Relaxed structures: Ni2InSb

In Ni2InSb, every Ni atom was replaced by Co, Pd, Pt or Au. Each began in the structure of Ni2InSb, and the atoms and the lattice relaxed within its symmetry.

Pd2InSb (P21), held on the lattice of Ni2InSb, relaxed in PBE:
{"group": "P2_1", "cell": {"a": 5.158, "b": 5.069, "c": 5.302, "beta": 97.15}, "sites": [["In", "2a", 0.0059, 0.7963, 0.6706], ["Pd", "2a", 0.0375, 0.3009, 0.837], ["Pd", "2a", 0.486, 0.1959, 0.1589], ["Sb", "2a", 0.4662, 0.7069, 0.3234]]}
